Relaxed structures: BiInGa2O6

Shear strain was applied to BiInGa2O6 between [1-100] and [0001]. The strain is the decrease of the right angle between them, in hundredths of a radian. Only the atoms relaxed in the strained cells.

BiInGa2O6 (R3), +1.2% shear strain between [1-100] and [0001], relaxed in PBE (VASP):
10
Lattice="3.0954 -4.8791 0 -1.5918 -4.9072 2.7062 -1.5918 -4.9072 -2.7062" pbc="T T T"
O 0.324 -6.037 -1.709
O -1.539 -8.692 -1.053
O 1.603 -8.677 -0.762
In -0.078 -12.664 0.001
Ga -0.055 -9.574 0.001
Ga -0.036 -5.113 -0.001
Bi -0.01 -1.922 -0.001
O -1.692 -6.052 0.536
O 1.257 -6.04 1.169
O -0.214 -8.696 1.819

BiInGa2O6 (R3), +2.4% shear strain between [1-100] and [0001], relaxed in PBE (VASP):
10
Lattice="3.066 -4.8604 0 -1.6212 -4.9166 2.7062 -1.6212 -4.9166 -2.7062" pbc="T T T"
O 0.286 -6.032 -1.713
O -1.588 -8.696 -1.054
O 1.549 -8.665 -0.759
In -0.157 -12.665 0.002
Ga -0.111 -9.574 0.003
Ga -0.071 -5.113 -0.002
Bi -0.02 -1.922 -0.002
O -1.726 -6.061 0.534
O 1.219 -6.037 1.17
O -0.262 -8.704 1.822

BiInGa2O6 (R3), +3.6% shear strain between [1-100] and [0001], relaxed in PBE (VASP):
10
Lattice="3.0367 -4.8416 0 -1.6506 -4.926 2.7062 -1.6506 -4.926 -2.7062" pbc="T T T"
O 0.247 -6.026 -1.716
O -1.637 -8.699 -1.056
O 1.496 -8.653 -0.757
In -0.236 -12.666 0.002
Ga -0.167 -9.573 0.004
Ga -0.107 -5.114 -0.002
Bi -0.031 -1.921 -0.003
O -1.759 -6.07 0.532
O 1.18 -6.034 1.171
O -0.31 -8.711 1.825
